Relaxed structures: Ga6P5As

One point defect at a time was put into Ga6P5As: P vacancy (site 1 of 3); As-on-P antisite (site 2 of 3); As-on-P antisite (site 3 of 3). The perfect cell has 24 atoms. Its lattice was held, and the atoms relaxed.

Ga6P5As (Pmm2), relaxed in PBE (VASP):
{"group": "Pmm2", "cell": {"a": 3.923, "b": 11.77, "c": 5.534}, "sites": [["As", "1c", 0.5, 0, 0.75], ["Ga", "1a", 0, 0, 0.0146], ["Ga", "1d", 0.5, 0.5, 0.4976], ["Ga", "2g", 0, 0.3346, 0.9973], ["Ga", "2h", 0.5, 0.1727, 0.4965], ["P", "1b", 0, 0.5, 0.2492], ["P", "2g", 0, 0.17, 0.2505], ["P", "2h", 0.5, 0.3358, 0.75]]}

A neutral P vacancy (site 1 of 3) in Ga6P5As (Pmm2), 24-atom cell, spin-polarized, relaxed in PBE (VASP):
23
Lattice="-3.9226 0 -5.5344 3.9226 0 -5.5344 0 -11.7698 0" pbc="T T T"
Ga 0 -7.917 -11.035
Ga 0 -0.409 -10.512
P 0 -5.874 -9.692
P 0 -9.874 -9.581
P -1.907 -3.83 -7.034
P 1.907 -3.83 -7.034
P -1.972 -7.798 -6.898
P 1.972 -7.798 -6.898
As -2.089 -0.029 -6.81
As 2.089 -0.029 -6.81
Ga 0 -3.892 -5.571
Ga 0 -11.745 -5.536
Ga 0 -7.833 -5.535
P 0 -5.853 -4.184
P 0 -1.951 -4.2
P 0 -9.772 -4.143
Ga -2.042 -1.837 -2.963
Ga 2.042 -1.837 -2.963
Ga -1.94 -5.86 -2.782
Ga 1.94 -5.86 -2.782
Ga -1.924 -9.76 -2.72
Ga 1.924 -9.76 -2.72
Ga 0 -4.122 -0.273

A neutral As-on-P antisite (site 2 of 3) in Ga6P5As (Pmm2), 24-atom cell, relaxed in PBE (VASP):
24
Lattice="-3.9226 0 -5.5344 3.9226 0 -5.5344 0 -11.7698 0" pbc="T T T"
Ga -0.003 -11.763 -10.995
P 0 -9.769 -9.685
P -0.001 -5.904 -9.689
P -0.001 -1.982 -9.681
As -1.961 -11.765 -6.918
As 1.961 -11.745 -6.917
P -1.961 -7.821 -6.919
P 1.961 -7.842 -6.918
P -1.961 -3.953 -6.917
As 1.961 -3.953 -6.917
Ga 0.003 -7.838 -5.557
Ga 0.003 -11.763 -5.46
Ga -3.876 -3.938 -5.51
Ga -0.046 -3.938 -5.51
P 0 -9.769 -4.151
P 0.001 -5.904 -4.154
P 0.001 -1.982 -4.146
Ga -1.961 -9.739 -2.796
Ga 1.961 -9.737 -2.791
Ga -1.961 -5.95 -2.805
Ga 1.961 -5.889 -2.776
Ga -1.961 -1.967 -2.81
Ga 1.961 -2.027 -2.782
Ga -0.003 -7.838 -0.022

A neutral As-on-P antisite (site 3 of 3) in Ga6P5As (Pmm2), 24-atom cell, relaxed in PBE (VASP):
{"group": "Amm2", "cell": {"a": 11.77, "b": 7.845, "c": 11.069}, "sites": [["As", "2b", 0.5, 0, 0.8754], ["As", "4d", 0, 0.25, 0.1252], ["Ga", "2a", 0, 0, 0.4931], ["Ga", "2a", 0, 0, 0.9934], ["Ga", "4c", 0.329, 0, 0.0035], ["Ga", "4c", 0.3342, 0, 0.5009], ["Ga", "4e", 0.5, 0.2441, 0.2477], ["Ga", "8f", 0.1721, 0.2496, 0.7524], ["P", "2b", 0.5, 0, 0.3753], ["P", "4c", 0.1679, 0, 0.8747], ["P", "4c", 0.1696, 0, 0.3748], ["P", "8f", 0.3342, 0.2499, 0.6249]]}
